CdHe2HfF6 (Fm-3m)

This crystal was built from CaHe2ZrF6 (Fm-3m) by replacing Zr by Ti, then replacing Ca by Cd, then replacing Ti by Hf.

r2SCAN: meta-GGA DFT (our DFT code), gave the structure
HSE06: hybrid DFT (our DFT code), relaxed for itself
PBEsol: plane-wave DFT (VASP), relaxed for itself
SevenNet-l3i5: machine-learned potential, relaxed for itself

Computing times, on virtual CPUs of a shared AMD EPYC server
Method | k-points | One run
r2SCAN (our DFT code) | 6×6×6 | 32 s on 1 CPU
PBEsol (VASP) | 6×6×6 | not given
mBJ (VASP) | 6×6×6 | not given
DSH (VASP) | 3×3×3 | not given
HSE06 (our DFT code) | 3×3×3 | 34 s on 2 CPUs
SevenNet-l3i5 | n/a | 2.1 s on 1 CPU
One run is the wall time to compute the 10-atom cell from scratch, at fixed geometry with those k-points, plus any analysis of its bands, orbitals and charges, which differs between methods. One run of DSH (VASP) leaves out the run for its permittivity. Semilocal runs correct the energies, forces and stresses of HSE06 (our DFT code) for a coarse k-mesh, and a single run's time leaves them out.

The HSE06 k-mesh is coarse, which can put its gap about 0.05 eV off.

data_CdHe2HfF6
_symmetry_space_group_name_H-M 'Fm-3m'
_symmetry_Int_Tables_number 225
_cell_length_a 8.443
_cell_length_b 8.443
_cell_length_c 8.443
_cell_angle_alpha 90
_cell_angle_beta 90
_cell_angle_gamma 90
loop_
_atom_site_label
_atom_site_fract_x
_atom_site_fract_y
_atom_site_fract_z
He1 0.25 0.25 0.25
F1 0 0 0.2631
Cd1 0 0 0
Hf1 0 0 0.5

Hf has 6 F at 2.00 Å; Cd has 6 F at 2.22 Å.

Property | r2SCAN | HSE06 | PBEsol | SevenNet-l3i5
Band gap (eV) | 7.18 | 8.52 | 6.26 | n/a
Formation energy (eV/atom) | −2.769 | −2.692 | −2.567 | −2.580
Volume per atom (Å³) | 15.05 | 15.26 | 14.95 | 15.42
Mean static permittivity | 5.7 | n/a | 5.8 | n/a
Bulk modulus (GPa) | n/a | 70 | 75 | n/a
Harmonic-mean electron mass (m_e) | 0.796 | 0.777 | 0.771 | n/a
Long-wavelength refractive index | 1.43 | n/a | 1.46 | n/a

In r2SCAN the gap is indirect; the valence edge is mainly F p and Cd d; the conduction edge is mainly Cd s. The hybrid DSH in the program VASP disagrees on the band gap, giving 12.84 eV.

At 0 K, r2SCAN finds no imaginary vibration at the zone centre, though LDA in the program GPAW finds it unstable, with imaginary vibration at the zone centre (down to 39i cm⁻¹).